HfTiSe4 (Pmn21)

This crystal was built from HfTiS4 (Pmn21; itself made from TiO2 by substitution) by replacing S by Se.

Method
Structure relaxed by r2SCAN in our DFT code. Also run on that structure: the hybrid HSE06 (our DFT code). Relaxed separately: PBEsol (our DFT code) and the machine-learned potential MACE-MPA-0.

Computing times, on virtual CPUs of a shared AMD EPYC server
Method | k-points | One run
r2SCAN (our DFT code) | 7×7×3 | 91 s on 2 CPUs
r2SCAN (GPAW) | 7×7×3 | not given
PBEsol (our DFT code) | 7×7×3 | 1.9 min on 1 CPU
SCAN+rVV10 (VASP) | 7×7×3 | not given
TPSS (VASP) | 7×7×3 | not given
B3LYP (VASP) | 4×4×2 | not given
HSE06 (our DFT code) | 7×7×3 | 78 s on 12 CPUs
MACE-MPA-0 | n/a | under 1 s on 1 CPU
One run is the wall time to compute the 12-atom cell from scratch, at fixed geometry with those k-points, plus any analysis of its bands, orbitals and charges, which differs between methods.

Structure
Orthorhombic, Pmn21 (No. 31), with a = 5.191 Å, b = 5.290 Å, c = 11.118 Å
Se 2a (0, 0.238, 0.1019), 2a (0, 0.249, 0.6526), 2a (0, 0.759, 0.8625), 2a (0, 0.758, 0.3889)
Ti 2a (0, 0.317, 0.8739)
Hf 2a (0, 0.741, 0.6203)

Hf has 6 Se at 2.57 to 2.71 Å; Ti has 6 Se at 2.34 to 2.95 Å.

Properties
Property | Method and value
Band gap (eV) | r2SCAN gives 0.39, HSE06 gives 0.74, PBEsol gives 0.00
Formation energy (eV/atom) | r2SCAN gives −1.236, PBEsol gives −1.033, MACE-MPA-0 gives −1.052
Volume per atom (Å³) | r2SCAN gives 25.44, PBEsol gives 23.70, MACE-MPA-0 gives 26.11
Bulk modulus (GPa) | PBEsol gives 38
Harmonic-mean electron mass (m_e) | HSE06 gives 0.654
Harmonic-mean hole mass (m_e) | r2SCAN gives 0.88, HSE06 gives 0.79
Shear modulus (GPa) | PBEsol gives 30
Debye temperature from elasticity (K) | PBEsol gives 249

In r2SCAN the gap is indirect; the valence edge is mainly Se p; the conduction edge is mainly Ti d and Hf d. The hybrid B3LYP in the program VASP disagrees on the band gap, giving 1.16 eV.

Stability
At 0 K, PBEsol finds no imaginary vibration at the zone centre, though MACE-MPA-0 finds a vibration that is very soft or unstable.